Relaxed structures: BaIr2B2

In BaIr2B2, every Ir atom was replaced by Zn, Ga or Rh. Each began in the structure of BaIr2B2, and the atoms and the lattice relaxed within its symmetry.

BaIr2B2 (I4/mmm), relaxed in PBE (VASP):
{"group": "I4/mmm", "cell": {"a": 3.955, "c": 11.466}, "sites": [["B", "4e", 0, 0, 0.3185], ["Ba", "2a", 0, 0, 0], ["Ir", "4d", 0, 0.5, 0.25]]}

BaRh2B2 (I4/mmm), relaxed in PBE (VASP):
{"group": "I4/mmm", "cell": {"a": 3.928, "c": 11.436}, "sites": [["B", "4e", 0, 0, 0.3175], ["Ba", "2a", 0, 0, 0], ["Rh", "4d", 0, 0.5, 0.25]]}
